Relaxed structures from a DFT study of interstitial Ti in Si2ON2 (Cmc21)

They can include metastable forms and reference structures, such as a clean host or a free molecule. Learned potentials proposed many of the starting structures, and made any amorphous part.

A periodic cell (N32O16Si32Ti, charge -1, net moment 3 μB), relaxed in HSE06:
81
Lattice="8.8846 -5.5009 0 -8.8846 -5.5009 0 0 -5.5009 -9.712" pbc="T T T"
O -4.437 -12.638 -9.494
O 4.439 -12.639 -9.498
O -0.009 -9.892 -9.477
O -0.009 -15.254 -9.329
N -2.505 -14.477 -8.981
N 2.486 -14.445 -8.973
N -1.946 -11.716 -8.969
N 1.953 -11.687 -8.967
N -2.493 -8.95 -8.958
N 2.471 -8.92 -8.957
N 6.867 -11.675 -8.92
N -6.867 -11.645 -8.917
Si -1.579 -11.861 -7.296
Si 1.582 -11.834 -7.296
Si -6.004 -9.084 -7.312
Si -2.858 -9.104 -7.293
Si 2.848 -9.076 -7.294
Si 5.994 -9.106 -7.318
Si -1.588 -6.344 -7.29
Si 1.581 -6.321 -7.287
O -4.436 -9.413 -7.051
O 4.42 -9.404 -7.055
O 0.004 -12.208 -7.02
O -0.001 -6.614 -7.05
N 1.924 -10.318 -6.554
N -2.506 -13.105 -6.545
N 2.52 -13.074 -6.547
N -1.941 -10.351 -6.547
N -6.918 -10.318 -6.52
N 6.889 -10.349 -6.523
N -2.471 -7.608 -6.52
N 2.478 -7.575 -6.519
Si -1.556 -10.214 -4.862
Si 1.56 -10.181 -4.865
Si -2.854 -7.475 -4.854
Si -6.003 -7.382 -4.865
Si 2.862 -7.438 -4.851
Si 6.009 -7.415 -4.862
Si -1.621 -4.708 -4.868
Si 1.583 -4.684 -4.868
O -0.002 -9.772 -4.675
O -0.022 -4.304 -4.686
O -4.424 -7.134 -4.614
O 4.435 -7.098 -4.621
Ti 0.059 -12.997 -4.19
N 1.908 -11.689 -4.152
N -1.868 -11.74 -4.147
N -2.505 -8.984 -4.11
N -6.494 -8.877 -4.093
N 2.497 -8.944 -4.107
N 6.407 -8.935 -4.099
N -1.936 -6.214 -4.105
N 1.937 -6.179 -4.101
Si -2.86 -9.153 -2.43
Si 2.839 -9.128 -2.425
Si -1.585 -6.357 -2.422
Si 1.575 -6.332 -2.42
Si -2.864 -3.559 -2.41
Si 2.832 -3.527 -2.412
Si -7.7 -6.406 -2.261
Si 7.69 -6.437 -2.285
O -4.469 -9.381 -2.239
O 4.437 -9.389 -2.203
O -0.002 -6.64 -2.196
N -1.897 -10.36 -1.699
N 1.868 -10.327 -1.69
N -2.488 -7.616 -1.688
N 2.484 -7.586 -1.686
N 6.444 -7.583 -1.665
N -6.446 -7.548 -1.656
N -1.974 -4.85 -1.676
N 1.948 -4.821 -1.675
O -0.014 -0.971 -1.016
Si -2.868 -7.47 -0.017
Si 2.866 -7.445 -0.016
Si -7.37 -4.69 -0.014
Si -1.584 -4.695 -0.007
Si 1.569 -4.671 -0.005
Si 7.362 -4.722 -0.025
Si -2.859 -1.931 -0.017
Si 2.858 -1.906 -0.011

A periodic cell (N32O16Si32Ti, charge -3, net moment 1 μB), relaxed in HSE06:
81
Lattice="8.8846 -5.5009 0 -8.8846 -5.5009 0 0 -5.5009 -9.712" pbc="T T T"
Si 2.819 -12.922 -9.704
Si -2.903 -7.461 -9.702
Si 2.902 -7.399 -9.707
O -0.01 -15.514 -9.562
O 4.406 -12.567 -9.552
O -4.383 -12.828 -9.487
O 0.003 -9.798 -9.505
N -1.849 -11.719 -9.005
N -6.854 -11.63 -8.952
N 1.963 -11.609 -8.979
N -2.56 -8.968 -9.023
N -2.42 -14.455 -8.949
N 2.194 -14.288 -8.909
N 6.893 -11.71 -8.946
Si -4.324 -10.106 -8.876
N 2.46 -8.883 -8.946
Si -1.544 -11.827 -7.291
Si 1.576 -11.811 -7.311
Si 2.863 -9.051 -7.288
Si 6.043 -9.081 -7.288
Si -1.579 -6.343 -7.27
Si 1.602 -6.26 -7.286
Si -5.834 -9.034 -7.238
O 0.025 -12.226 -7.123
O 4.45 -9.388 -7.082
O 0.026 -6.626 -7.112
Ti -3.316 -9.253 -6.989
N 2.538 -12.965 -6.583
N 1.919 -10.279 -6.551
N -2.479 -13.079 -6.545
N -1.802 -10.412 -6.454
N -6.937 -10.272 -6.532
N 6.997 -10.284 -6.542
N 2.516 -7.534 -6.537
N -2.505 -7.448 -6.466
O -4.79 -8.969 -5.771
Si -5.756 -7.588 -4.967
Si 1.655 -10.232 -4.851
Si 2.894 -7.406 -4.869
Si 6.058 -7.413 -4.872
Si -1.527 -4.672 -4.869
Si 1.613 -4.634 -4.864
Si -1.475 -10.2 -4.839
Si -2.81 -7.397 -4.836
O 4.476 -7.115 -4.633
O 0.033 -4.365 -4.612
O 0.091 -9.923 -4.512
O -4.331 -6.983 -4.378
N -1.929 -11.691 -4.074
N 2.091 -11.722 -4.143
N -2.366 -8.918 -4.083
N 2.514 -8.912 -4.13
N 6.459 -8.915 -4.118
N -1.857 -6.162 -4.08
N 1.996 -6.155 -4.1
N -6.514 -8.865 -4.017
Si -2.832 -9.077 -2.454
Si 2.901 -9.069 -2.457
Si -7.247 -6.322 -2.501
O 4.482 -9.376 -2.361
Si -1.516 -6.316 -2.425
Si 1.628 -6.303 -2.432
Si 7.341 -6.345 -2.423
Si -2.823 -3.574 -2.45
Si 2.873 -3.534 -2.428
O 0.046 -12.132 -2.231
O -4.421 -9.355 -2.248
O 0.058 -6.625 -2.167
N -1.975 -10.35 -1.671
N 1.97 -10.305 -1.714
N -2.423 -7.584 -1.679
N 2.526 -7.561 -1.696
N 6.414 -7.574 -1.676
N -1.905 -4.816 -1.69
N 1.991 -4.799 -1.662
N -6.367 -7.541 -1.648
Si -2.789 -7.458 -0.01
Si -1.57 -4.653 0.001
Si 7.3 -4.736 -0.006
Si -7.287 -4.632 -0.028
Si 1.575 -4.629 -0.006

A periodic cell (N32O16Si32Ti, charge -4), relaxed in HSE06:
81
Lattice="8.8846 -5.5009 0 -8.8846 -5.5009 0 0 -5.5009 -9.712" pbc="T T T"
Si 2.796 -12.901 -9.685
Si -2.874 -12.591 -9.671
Si 7.276 -10.15 -9.691
Si -7.273 -10.119 -9.697
Si 1.485 -10.127 -9.687
Si 2.836 -7.416 -9.675
O 4.385 -12.555 -9.553
O -0.01 -15.477 -9.548
O -0.062 -9.705 -9.542
O -4.482 -13.028 -9.383
Si -4.141 -10.444 -9.239
N -2.698 -9.061 -9.131
N -2.436 -14.356 -8.973
N -1.396 -11.852 -8.961
N 6.88 -11.705 -8.964
N 2.237 -14.275 -8.884
N -6.965 -11.665 -8.948
N 1.923 -11.609 -8.928
N 2.355 -8.891 -8.906
Si -1.358 -11.866 -7.257
Si -5.717 -9.093 -7.279
Si 2.859 -9.037 -7.284
Si 6.044 -9.027 -7.344
Si -1.631 -6.34 -7.284
Si 1.546 -6.262 -7.28
Si 1.668 -11.857 -7.233
Ti -3.317 -9.333 -7.077
O 4.447 -9.326 -7.07
O -0.028 -6.615 -7.049
O 0.168 -12.293 -6.822
N -6.933 -10.266 -6.569
N 6.934 -10.287 -6.563
N -2.41 -13.064 -6.541
N 2.677 -13.014 -6.518
N -1.722 -10.418 -6.484
N 1.984 -10.297 -6.503
N -2.55 -7.509 -6.52
N 2.472 -7.53 -6.521
O -4.609 -9.437 -5.86
Si -2.838 -7.432 -4.871
Si 2.911 -7.383 -4.872
Si 6.087 -7.402 -4.887
Si -1.54 -4.668 -4.905
Si 1.633 -4.622 -4.904
Si -1.489 -10.18 -4.848
Si 1.634 -10.164 -4.832
Si -5.911 -7.436 -4.85
O 4.497 -7.13 -4.669
O 0.039 -4.393 -4.669
O 0.077 -9.873 -4.501
O -4.379 -7.084 -4.43
N -1.934 -11.665 -4.069
N 2.047 -11.654 -4.082
N -2.368 -8.9 -4.063
N 2.509 -8.874 -4.102
N 6.487 -8.898 -4.127
N -1.91 -6.162 -4.141
N 2.048 -6.114 -4.098
N -6.497 -8.848 -4.036
Si -1.538 -6.313 -2.478
Si -2.783 -3.561 -2.457
O 4.501 -9.335 -2.385
Si -2.848 -9.005 -2.409
Si 2.912 -9.044 -2.429
Si -7.287 -6.28 -2.429
Si 1.614 -6.291 -2.443
Si 7.306 -6.29 -2.405
Si 2.852 -3.532 -2.409
O -4.444 -9.341 -2.253
O 0.047 -6.664 -2.282
O 0.013 -12.093 -2.211
N -1.81 -4.786 -1.764
N -1.99 -10.298 -1.655
N 1.95 -10.264 -1.693
N -2.486 -7.494 -1.67
N 2.51 -7.537 -1.68
N 6.4 -7.546 -1.684
N -6.407 -7.534 -1.638
N 1.952 -4.794 -1.643
Si -1.616 -4.784 -0.006
Si -2.933 -1.971 -0.002

A periodic cell (N32O16Si32Ti, charge +4), relaxed in HSE06:
81
Lattice="8.8846 -5.5009 0 -8.8846 -5.5009 0 0 -5.5009 -9.712" pbc="T T T"
O 0.002 -14.969 -9.61
O 0.003 -9.943 -9.465
Ti 0.012 -12.946 -9.444
O -4.481 -12.56 -9.438
O 4.488 -12.561 -9.44
N -1.814 -11.784 -9.061
N 1.823 -11.78 -9.059
N 7.013 -11.651 -8.962
N -7.006 -11.649 -8.961
N -2.475 -8.929 -8.961
N 2.48 -8.926 -8.959
N -2.393 -14.365 -8.926
N 2.392 -14.36 -8.924
O 0.004 -12.374 -7.505
Si -1.644 -11.854 -7.284
Si 1.65 -11.852 -7.282
Si -2.853 -9.068 -7.286
Si 2.858 -9.066 -7.284
Si -1.554 -6.324 -7.259
Si 1.559 -6.323 -7.259
Si -6.005 -9.1 -7.244
Si 6.009 -9.102 -7.246
O -4.43 -9.424 -7.116
O 4.433 -9.425 -7.113
O 0.003 -6.657 -7.016
N -1.898 -10.345 -6.571
N 1.903 -10.343 -6.57
N -2.518 -13.074 -6.521
N 2.524 -13.071 -6.519
N -6.945 -10.32 -6.505
N 6.949 -10.321 -6.505
N -2.488 -7.572 -6.532
N 2.493 -7.569 -6.53
Si -1.563 -10.19 -4.862
Si 1.568 -10.188 -4.86
Si -2.838 -7.422 -4.851
Si 2.843 -7.421 -4.851
Si -5.964 -7.416 -4.831
Si 5.97 -7.417 -4.832
Si -1.554 -4.659 -4.828
Si 1.558 -4.658 -4.828
O 0.002 -9.864 -4.636
O -4.4 -7.065 -4.594
O 4.406 -7.065 -4.594
O 0.002 -4.289 -4.575
N -1.943 -11.695 -4.116
N 1.95 -11.693 -4.116
N -2.497 -8.95 -4.124
N -6.343 -8.941 -4.108
N 2.5 -8.947 -4.122
N 6.346 -8.942 -4.109
N -1.848 -6.212 -4.071
N 1.854 -6.21 -4.069
Si -2.873 -9.119 -2.467
Si 2.876 -9.117 -2.466
Si -7.32 -6.35 -2.45
Si 7.326 -6.351 -2.451
Si -1.592 -6.326 -2.396
Si 1.593 -6.324 -2.396
Si -2.893 -3.565 -2.441
Si 2.897 -3.564 -2.441
O 0.003 -12.147 -2.172
O -4.429 -9.382 -2.137
O 4.431 -9.377 -2.136
O 0.001 -6.689 -1.76
N -1.946 -10.337 -1.687
N 1.951 -10.337 -1.686
N -6.396 -7.574 -1.673
N -2.448 -7.621 -1.651
N 6.403 -7.576 -1.674
N -1.961 -4.817 -1.684
N 1.964 -4.816 -1.684
N 2.446 -7.62 -1.647
Si -2.97 -7.452 -0.04
Si 2.977 -7.449 -0.04
Si -7.271 -4.664 -0.04
Si 7.274 -4.665 -0.041
Si -1.572 -4.617 -0.045
Si 1.577 -4.614 -0.044
Si -2.813 -1.903 -0.011
Si 2.821 -1.902 -0.009

A periodic cell (N32O16Si32Ti), relaxed in HSE06:
81
Lattice="8.8846 -5.5009 0 -8.8846 -5.5009 0 0 -5.5009 -9.712" pbc="T T T"
Si -2.835 -12.959 -9.702
Si 2.837 -12.959 -9.702
Si -7.399 -10.256 -9.666
Si 7.402 -10.255 -9.666
Si -1.578 -10.206 -9.701
Si 1.581 -10.207 -9.701
Si -2.9 -7.48 -9.701
Si 2.903 -7.48 -9.701
O -4.413 -12.688 -9.467
O 4.416 -12.688 -9.47
O 0.002 -9.91 -9.474
N -2.444 -14.437 -8.888
N 2.447 -14.437 -8.888
N -6.87 -11.747 -8.933
N -1.991 -11.684 -8.917
N 1.994 -11.684 -8.917
N 6.871 -11.746 -8.932
N -2.49 -8.972 -8.931
N 2.493 -8.972 -8.931
Ti 0.003 -14.321 -8.498
Si -1.596 -11.866 -7.267
Si 1.599 -11.866 -7.267
Si -5.973 -9.106 -7.252
Si -2.841 -9.119 -7.261
Si 2.843 -9.119 -7.261
Si 5.976 -9.106 -7.252
Si -1.579 -6.369 -7.286
Si 1.581 -6.369 -7.286
O 0.001 -12.343 -7.134
O 0.001 -6.677 -7.059
O -4.414 -9.462 -7.002
O 4.417 -9.461 -7.002
N -2.511 -13.1 -6.491
N 2.513 -13.1 -6.491
N -1.896 -10.357 -6.5
N 1.899 -10.358 -6.5
N -6.974 -10.327 -6.536
N 6.976 -10.327 -6.536
N -2.485 -7.61 -6.5
N 2.487 -7.61 -6.5
Si -1.565 -10.215 -4.814
Si 1.568 -10.215 -4.814
Si -6.008 -7.459 -4.816
Si -2.867 -7.466 -4.831
Si 2.87 -7.466 -4.831
Si 6.011 -7.459 -4.816
Si -1.572 -4.705 -4.84
Si 1.575 -4.705 -4.84
O 0.002 -9.902 -4.561
O -4.438 -7.147 -4.587
O 4.441 -7.147 -4.587
O 0.002 -4.374 -4.616
N -1.947 -11.723 -4.068
N 1.95 -11.723 -4.068
N -6.38 -8.974 -4.082
N -2.483 -8.97 -4.074
N 2.486 -8.97 -4.074
N 6.383 -8.974 -4.081
N -1.973 -6.202 -4.097
N 1.976 -6.203 -4.097
Si -2.837 -9.123 -2.392
Si 2.84 -9.123 -2.392
Si -7.313 -6.38 -2.392
Si -1.582 -6.352 -2.427
Si 1.584 -6.353 -2.427
Si 7.316 -6.379 -2.392
Si -2.896 -3.624 -2.409
Si 2.898 -3.625 -2.41
O 0.001 -6.567 -2.307
O -4.415 -9.447 -2.169
O 4.418 -9.446 -2.169
O 0.001 -1.23 -2.164
N -6.371 -7.62 -1.657
N -2.491 -7.598 -1.667
N 2.493 -7.598 -1.667
N 6.374 -7.62 -1.657
N -1.918 -10.371 -1.638
N 1.921 -10.372 -1.638
N -1.978 -4.861 -1.649
N 1.98 -4.861 -1.65
O 0.001 -8.201 -0.299

A periodic cell (N32O16Si32Ti, charge +4), relaxed in DD-RSH-CAM:
81
Lattice="8.8846 -5.5009 0 -8.8846 -5.5009 0 0 -5.5009 -9.712" pbc="T T T"
O 0.001 -14.942 -9.616
O -4.491 -12.603 -9.46
O 4.498 -12.605 -9.462
O 0.003 -10.016 -9.495
Ti 0.014 -12.89 -9.436
N -1.817 -11.8 -9.059
N 1.827 -11.795 -9.058
N -6.995 -11.637 -8.955
N 7.002 -11.64 -8.955
N -2.418 -14.377 -8.92
N 2.415 -14.37 -8.918
N -2.439 -8.923 -8.95
N 2.444 -8.92 -8.948
O 0.004 -12.341 -7.526
Si -1.653 -11.858 -7.279
Si 1.659 -11.855 -7.278
Si -2.836 -9.059 -7.284
Si 2.84 -9.057 -7.282
Si -1.557 -6.307 -7.258
Si 1.562 -6.305 -7.258
Si -5.986 -9.094 -7.243
Si 5.989 -9.097 -7.245
O -4.412 -9.361 -7.132
O 4.414 -9.361 -7.127
O 0.002 -6.559 -7.038
N -1.922 -10.358 -6.565
N 1.926 -10.356 -6.564
N -2.498 -13.084 -6.51
N 2.504 -13.08 -6.509
N -6.894 -10.325 -6.492
N 6.897 -10.328 -6.492
N -2.44 -7.58 -6.521
N 2.445 -7.577 -6.52
Si -1.568 -10.205 -4.859
Si 1.573 -10.202 -4.858
Si -2.824 -7.434 -4.85
Si 2.83 -7.433 -4.85
Si -5.962 -7.427 -4.827
Si 5.968 -7.429 -4.828
Si -1.56 -4.669 -4.829
Si 1.564 -4.667 -4.829
O 0.002 -9.956 -4.678
O -4.393 -7.139 -4.633
O 4.399 -7.14 -4.634
O 0.002 -4.351 -4.626
N -1.989 -11.687 -4.099
N 1.995 -11.685 -4.099
N -6.38 -8.933 -4.093
N -2.456 -8.946 -4.111
N 2.459 -8.943 -4.109
N 6.384 -8.935 -4.094
N -1.872 -6.208 -4.055
N 1.879 -6.206 -4.055
Si -2.875 -9.11 -2.467
Si 2.878 -9.11 -2.465
Si -7.314 -6.336 -2.445
Si -1.599 -6.327 -2.385
Si 1.603 -6.324 -2.385
Si 7.319 -6.337 -2.445
Si -2.884 -3.558 -2.438
Si 2.888 -3.556 -2.437
O 0.003 -12.074 -2.216
O -4.434 -9.33 -2.183
O 4.438 -9.329 -2.183
N -1.975 -10.336 -1.672
N 1.978 -10.335 -1.671
N -6.432 -7.581 -1.658
N 6.438 -7.583 -1.659
O 0.002 -6.662 -1.743
N -1.982 -4.825 -1.671
N 1.986 -4.822 -1.671
N -2.45 -7.622 -1.646
N 2.452 -7.62 -1.644
Si -2.981 -7.474 -0.041
Si 2.988 -7.471 -0.041
Si 7.272 -4.652 -0.034
Si -7.27 -4.649 -0.034
Si -1.573 -4.624 -0.044
Si 1.578 -4.619 -0.044
Si -2.801 -1.905 -0.006
Si 2.809 -1.902 -0.005

A periodic cell (N32O16Si32Ti, charge +3, net moment 1 μB), relaxed in DD-RSH-CAM:
81
Lattice="8.8846 -5.5009 0 -8.8846 -5.5009 0 0 -5.5009 -9.712" pbc="T T T"
Si -2.828 -7.431 -9.708
Si 2.819 -7.431 -9.708
O -0.004 -15.124 -9.566
O -4.483 -12.653 -9.454
O 4.474 -12.653 -9.455
O -0.004 -9.987 -9.479
Ti -0.003 -13.063 -9.306
N -1.864 -11.764 -9.009
N 1.855 -11.764 -9.009
N -2.351 -14.358 -8.914
N 2.342 -14.357 -8.914
N -6.963 -11.66 -8.94
N 6.955 -11.661 -8.94
N -2.451 -8.933 -8.939
N 2.442 -8.932 -8.938
O -0.005 -12.274 -7.386
Si -1.642 -11.833 -7.26
Si 1.632 -11.833 -7.26
Si -2.865 -9.061 -7.276
Si 2.855 -9.061 -7.276
Si -1.572 -6.319 -7.251
Si 1.563 -6.318 -7.252
Si -6.025 -9.08 -7.246
Si 6.015 -9.08 -7.246
O -4.447 -9.348 -7.142
O 4.437 -9.349 -7.143
O -0.005 -6.581 -7.056
N -2.489 -13.077 -6.495
N 2.479 -13.076 -6.495
N -6.914 -10.327 -6.493
N -1.96 -10.342 -6.531
N 1.95 -10.342 -6.531
N 6.904 -10.328 -6.493
N -2.464 -7.581 -6.507
N 2.455 -7.58 -6.508
Si -1.58 -10.197 -4.842
Si 1.571 -10.196 -4.841
Si -5.985 -7.433 -4.821
Si -2.844 -7.434 -4.835
Si 2.835 -7.434 -4.836
Si 5.976 -7.433 -4.82
Si -1.567 -4.676 -4.825
Si 1.559 -4.675 -4.825
O -0.005 -9.944 -4.665
O -4.415 -7.146 -4.624
O 4.406 -7.146 -4.624
O -0.004 -4.365 -4.62
N -1.988 -11.687 -4.085
N 1.979 -11.687 -4.085
N -6.396 -8.937 -4.083
N -2.469 -8.942 -4.089
N 2.459 -8.941 -4.088
N 6.387 -8.938 -4.083
N -1.898 -6.203 -4.058
N 1.89 -6.203 -4.059
Si -2.889 -9.097 -2.441
Si 2.879 -9.097 -2.44
Si -7.317 -6.337 -2.43
Si -1.581 -6.337 -2.388
Si 1.572 -6.336 -2.389
Si 7.308 -6.338 -2.43
Si -2.878 -3.574 -2.424
Si 2.868 -3.573 -2.424
O -0.005 -12.064 -2.192
O -4.45 -9.344 -2.178
O 4.441 -9.345 -2.179
O -0.005 -6.684 -1.869
N -1.993 -10.34 -1.659
N 1.983 -10.34 -1.659
N -6.438 -7.589 -1.65
N 6.429 -7.59 -1.651
N -1.977 -4.834 -1.66
N 1.967 -4.834 -1.66
N -2.477 -7.604 -1.647
N 2.467 -7.603 -1.647
Si -2.951 -7.444 -0.023
Si 2.942 -7.443 -0.024
Si -7.28 -4.688 -0.02
Si -1.578 -4.653 -0.019
Si 1.569 -4.652 -0.019
Si 7.271 -4.689 -0.02

A periodic cell (N32O16Si32Ti, charge +2, net moment 2 μB), relaxed in DD-RSH-CAM:
81
Lattice="8.8846 -5.5009 0 -8.8846 -5.5009 0 0 -5.5009 -9.712" pbc="T T T"
Si -2.856 -7.445 -9.708
Si 2.847 -7.447 -9.709
O -0.004 -15.326 -9.587
O -4.456 -12.69 -9.466
O 4.446 -12.687 -9.467
O -0.005 -9.928 -9.488
Ti -0.006 -13.194 -9.13
N -1.897 -11.728 -8.972
N 1.887 -11.73 -8.972
N -2.319 -14.37 -8.913
N 2.314 -14.371 -8.913
N -6.915 -11.678 -8.936
N 6.906 -11.677 -8.936
N -2.464 -8.939 -8.94
N 2.455 -8.94 -8.939
Si -6.045 -9.071 -7.258
Si -2.885 -9.057 -7.28
Si 2.875 -9.059 -7.28
Si 6.036 -9.07 -7.259
Si -1.579 -6.325 -7.263
Si 1.57 -6.325 -7.264
O -0.006 -12.166 -7.212
Si -1.631 -11.801 -7.244
Si 1.62 -11.803 -7.245
O -4.467 -9.337 -7.141
O 4.458 -9.338 -7.144
O -0.005 -6.591 -7.087
N -2.475 -13.071 -6.497
N 2.464 -13.072 -6.497
N -6.925 -10.327 -6.503
N -1.994 -10.32 -6.511
N 1.985 -10.323 -6.511
N 6.916 -10.325 -6.504
N -2.477 -7.577 -6.509
N 2.467 -7.578 -6.51
Si -1.583 -10.181 -4.838
Si 1.575 -10.181 -4.838
Si -6.006 -7.434 -4.827
Si -2.862 -7.43 -4.841
Si 2.853 -7.432 -4.842
Si 5.997 -7.432 -4.827
Si -1.572 -4.679 -4.836
Si 1.563 -4.68 -4.835
O -0.004 -9.927 -4.671
O -4.435 -7.157 -4.632
O 4.426 -7.157 -4.631
O -0.004 -4.394 -4.622
N -1.982 -11.679 -4.085
N 1.973 -11.68 -4.086
N -6.415 -8.932 -4.083
N -2.469 -8.928 -4.081
N 2.461 -8.929 -4.08
N 6.407 -8.931 -4.083
N -1.947 -6.186 -4.076
N 1.938 -6.189 -4.077
Si -2.889 -9.082 -2.432
Si 2.88 -9.084 -2.431
Si -7.313 -6.333 -2.429
Si -1.578 -6.33 -2.415
Si 1.568 -6.33 -2.415
Si 7.304 -6.332 -2.428
Si -2.868 -3.574 -2.424
Si 2.859 -3.576 -2.424
O -0.005 -12.056 -2.196
O -4.455 -9.337 -2.195
O 4.446 -9.337 -2.194
O -0.005 -6.652 -2.07
N -2.014 -10.343 -1.66
N 2.005 -10.346 -1.66
N -6.437 -7.589 -1.651
N -2.472 -7.591 -1.651
N 2.46 -7.592 -1.652
N 6.427 -7.588 -1.651
N -1.979 -4.835 -1.659
N 1.969 -4.837 -1.659
Si -2.906 -7.436 -0.012
Si 2.896 -7.437 -0.013
Si -7.286 -4.72 -0.021
Si -1.574 -4.664 -0.011
Si 1.564 -4.665 -0.011
Si 7.278 -4.72 -0.022

A periodic cell (N32O16Si32Ti, charge +1, net moment 3 μB), relaxed in DD-RSH-CAM:
81
Lattice="8.8846 -5.5009 0 -8.8846 -5.5009 0 0 -5.5009 -9.712" pbc="T T T"
Si 2.864 -7.455 -9.706
Si -2.874 -7.449 -9.707
O -0.001 -15.415 -9.593
O -4.441 -12.694 -9.485
O 4.431 -12.686 -9.487
O -0.005 -9.896 -9.493
Ti -0.023 -13.225 -8.953
N -2.362 -14.398 -8.926
N 2.368 -14.408 -8.931
N -6.898 -11.69 -8.938
N -1.919 -11.709 -8.947
N 1.9 -11.719 -8.948
N 6.888 -11.684 -8.939
N -2.48 -8.942 -8.939
N 2.47 -8.95 -8.943
Si -6.057 -9.071 -7.269
Si -2.898 -9.058 -7.277
Si 2.891 -9.063 -7.281
Si 6.051 -9.067 -7.267
Si -1.582 -6.327 -7.273
Si 1.574 -6.333 -7.273
Si -1.62 -11.786 -7.237
Si 1.607 -11.792 -7.238
O -0.007 -11.998 -7.093
O -4.477 -9.32 -7.111
O 4.471 -9.32 -7.118
O -0.005 -6.598 -7.096
N -2.456 -13.073 -6.497
N 2.444 -13.079 -6.498
N -6.926 -10.334 -6.512
N -2.031 -10.315 -6.494
N 2.025 -10.32 -6.498
N 6.92 -10.33 -6.509
N -2.483 -7.574 -6.513
N 2.474 -7.58 -6.512
Si -1.587 -10.172 -4.84
Si 1.579 -10.178 -4.843
Si -6.026 -7.436 -4.834
Si -2.877 -7.43 -4.848
Si 2.867 -7.432 -4.847
Si 6.016 -7.433 -4.834
Si -1.576 -4.683 -4.843
Si 1.568 -4.688 -4.846
O -0.003 -9.92 -4.68
O -4.452 -7.174 -4.639
O 4.442 -7.173 -4.638
O -0.003 -4.425 -4.631
N -1.977 -11.674 -4.084
N 1.966 -11.679 -4.083
N -6.431 -8.931 -4.083
N -2.469 -8.92 -4.077
N 2.462 -8.925 -4.082
N 6.423 -8.926 -4.08
N -1.99 -6.174 -4.086
N 1.978 -6.178 -4.085
Si -2.888 -9.077 -2.428
Si 2.879 -9.079 -2.431
Si -7.31 -6.333 -2.425
Si -1.581 -6.327 -2.432
Si 1.571 -6.333 -2.431
Si 7.301 -6.329 -2.425
Si -2.86 -3.578 -2.422
Si 2.851 -3.582 -2.424
O -0.005 -12.059 -2.202
O -4.459 -9.338 -2.21
O 4.45 -9.336 -2.21
O -0.006 -6.619 -2.229
N -2.018 -10.344 -1.659
N 2.013 -10.348 -1.662
N -6.435 -7.594 -1.65
N -2.476 -7.583 -1.663
N 2.464 -7.589 -1.661
N 6.424 -7.588 -1.651
N -1.974 -4.838 -1.655
N 1.966 -4.842 -1.657
Si -2.876 -7.435 -0.01
Si 2.866 -7.438 -0.009
Si -7.285 -4.729 -0.02
Si -1.574 -4.674 0
Si 1.562 -4.681 -0.002
Si 7.282 -4.724 -0.018

A periodic cell (N32O16Si32Ti, net moment 2 μB), relaxed in DD-RSH-CAM:
81
Lattice="8.8846 -5.5009 0 -8.8846 -5.5009 0 0 -5.5009 -9.712" pbc="T T T"
Si -2.952 -12.931 -9.688
Si 2.956 -12.93 -9.689
Si -7.3 -10.184 -9.704
Si 7.303 -10.186 -9.704
Si -2.775 -7.487 -9.689
Si 2.78 -7.486 -9.69
Ti 0.002 -12.469 -9.581
O 0.002 -15.265 -9.536
O -4.52 -12.708 -9.476
O 4.525 -12.712 -9.473
N -1.979 -11.724 -8.953
N 1.983 -11.719 -8.955
N -2.48 -14.436 -8.936
N 2.482 -14.433 -8.936
N -6.958 -11.683 -8.939
N 6.963 -11.684 -8.938
N -2.366 -8.978 -8.939
N 2.374 -8.976 -8.938
O 0.002 -12.197 -7.269
Si -1.619 -11.85 -7.286
Si 1.623 -11.848 -7.286
Si -5.984 -9.097 -7.272
Si -2.819 -9.105 -7.31
Si 2.824 -9.104 -7.309
Si 5.988 -9.099 -7.272
Si -1.569 -6.337 -7.266
Si 1.574 -6.336 -7.267
O -4.405 -9.352 -7.097
O 4.409 -9.353 -7.094
O 0.003 -6.56 -7.017
N -2.471 -13.11 -6.498
N 2.476 -13.107 -6.499
N -6.87 -10.352 -6.504
N -1.955 -10.365 -6.502
N 1.958 -10.364 -6.503
N 6.874 -10.353 -6.504
N -2.436 -7.614 -6.512
N 2.442 -7.612 -6.512
Si -2.847 -7.466 -4.854
Si 2.852 -7.466 -4.855
Si -1.577 -10.217 -4.834
Si 1.582 -10.215 -4.834
Si -6 -7.46 -4.837
Si 6.005 -7.461 -4.836
Si -1.578 -4.702 -4.847
Si 1.583 -4.701 -4.847
O -4.422 -7.195 -4.65
O 0.003 -4.438 -4.668
O 0.002 -9.971 -4.631
O 4.427 -7.196 -4.649
N -2 -11.701 -4.073
N 2.006 -11.7 -4.074
N -2.452 -8.951 -4.07
N 2.457 -8.95 -4.069
N 6.419 -8.95 -4.081
N -6.414 -8.949 -4.082
N -1.958 -6.209 -4.082
N 1.964 -6.208 -4.082
Si -2.88 -9.093 -2.411
Si 2.884 -9.093 -2.41
Si -7.303 -6.338 -2.416
Si -1.589 -6.331 -2.414
Si 1.594 -6.33 -2.415
Si 7.307 -6.338 -2.415
Si -2.837 -3.597 -2.407
Si 2.841 -3.596 -2.408
O 0.002 -12.039 -2.246
O -4.456 -9.338 -2.211
O 4.46 -9.34 -2.211
O 0.003 -6.713 -2.144
N -6.44 -7.599 -1.653
N 6.444 -7.6 -1.653
N -1.923 -4.84 -1.677
N 1.929 -4.84 -1.677
N -1.994 -10.347 -1.645
N 1.997 -10.346 -1.645
N -2.458 -7.6 -1.623
N 2.464 -7.599 -1.624
O 0.005 -3.413 -0.295
Si -1.205 -4.543 -0.081
Si 1.215 -4.544 -0.08
